Relaxed structures: Na2CN2

In Na2CN2, a fraction x of the C atoms was replaced by Si. Every composition used one cell of 10 atoms with 2 of these sites, and the atoms and the lattice relaxed.

Na2CN2 (C2/m), relaxed in HSE12s (VASP):
{"group": "C2/m", "cell": {"a": 5.009, "b": 4.968, "c": 5.558, "beta": 110.53}, "sites": [["C", "2a", 0, 0, 0], ["N", "4i", 0.1522, 0, 0.2274], ["Na", "4i", 0.174, 0.5, 0.3124]]}

Na4SiCN4 (C2/m), relaxed in HSE12s (VASP):
{"group": "C2/m", "cell": {"a": 11.428, "b": 5.035, "c": 5.011, "beta": 94.93}, "sites": [["C", "2d", 0, 0.5, 0.5], ["N", "4i", 0.1045, 0.5, 0.458], ["N", "4i", 0.1364, 0, 0.9712], ["Na", "4i", 0.159, 0.5, 0.9795], ["Na", "4i", 0.1716, 0, 0.4979], ["Si", "2a", 0, 0, 0]]}

Na4SiCN4 (C2/m), relaxed in LDA (SIESTA):
{"group": "C2/m", "cell": {"a": 11.292, "b": 4.867, "c": 4.913, "beta": 97.25}, "sites": [["C", "2d", 0, 0.5, 0.5], ["N", "4i", 0.1049, 0.5, 0.4399], ["N", "4i", 0.1386, 0, 0.9615], ["Na", "4i", 0.1558, 0.5, 0.9668], ["Na", "4i", 0.1709, 0, 0.4936], ["Si", "2a", 0, 0, 0]]}

Na2SiN2 (C2/m), relaxed in HSE12s (VASP):
{"group": "C2/m", "cell": {"a": 5.077, "b": 5.046, "c": 6.508, "beta": 110.9}, "sites": [["N", "4i", 0.1458, 0, 0.2596], ["Na", "4i", 0.1742, 0.5, 0.3431], ["Si", "2a", 0, 0, 0]]}

Na2SiN2 (C2/m), relaxed in LDA (SIESTA):
{"group": "C2/m", "cell": {"a": 4.913, "b": 4.899, "c": 6.448, "beta": 110.5}, "sites": [["N", "4i", 0.1461, 0, 0.2654], ["Na", "4i", 0.1741, 0.5, 0.3391], ["Si", "2a", 0, 0, 0]]}
